Relaxed structures: CuAgB2S4

In CuAgB2S4, every Cu atom was replaced by Li or Au. Each began in the structure of CuAgB2S4, and the atoms and the lattice relaxed within its symmetry.

CuAgB2S4 (I-4), relaxed in HSE06 (VASP):
{"group": "I-4", "cell": {"a": 5.251, "c": 8.79}, "sites": [["Ag", "2c", 0, 0.5, 0.25], ["B", "2b", 0, 0, 0.5], ["B", "2d", 0, 0.5, 0.75], ["Cu", "2a", 0, 0, 0], ["S", "8g", 0.1744, 0.7401, 0.6194]]}

LiAgB2S4 (I-4), relaxed in PBEsol (VASP):
{"group": "I-4", "cell": {"a": 5.362, "c": 8.408}, "sites": [["Ag", "2c", 0, 0.5, 0.25], ["B", "2b", 0, 0, 0.5], ["B", "2d", 0, 0.5, 0.75], ["Li", "2a", 0, 0, 0], ["S", "8g", 0.1711, 0.7449, 0.6208]]}

LiAgB2S4 (I-4), relaxed in r2SCAN (VASP):
{"group": "I-4", "cell": {"a": 5.426, "c": 8.414}, "sites": [["Ag", "2c", 0, 0.5, 0.25], ["B", "2b", 0, 0, 0.5], ["B", "2d", 0, 0.5, 0.75], ["Li", "2a", 0, 0, 0], ["S", "8g", 0.1685, 0.7444, 0.6207]]}

AgAuB2S4 (I-4), unstable to distortion according to a learned potential, relaxed in PBEsol (VASP):
{"group": "I-4", "cell": {"a": 5.321, "c": 8.83}, "sites": [["Ag", "2c", 0, 0.5, 0.25], ["Au", "2a", 0, 0, 0], ["B", "2b", 0, 0, 0.5], ["B", "2d", 0, 0.5, 0.75], ["S", "8g", 0.1668, 0.7492, 0.6247]]}

AgAuB2S4 (I-4), unstable to distortion according to a learned potential, relaxed in r2SCAN (VASP):
{"group": "I-4", "cell": {"a": 5.406, "c": 8.785}, "sites": [["Ag", "2c", 0, 0.5, 0.25], ["Au", "2a", 0, 0, 0], ["B", "2b", 0, 0, 0.5], ["B", "2d", 0, 0.5, 0.75], ["S", "8g", 0.1633, 0.7487, 0.6244]]}
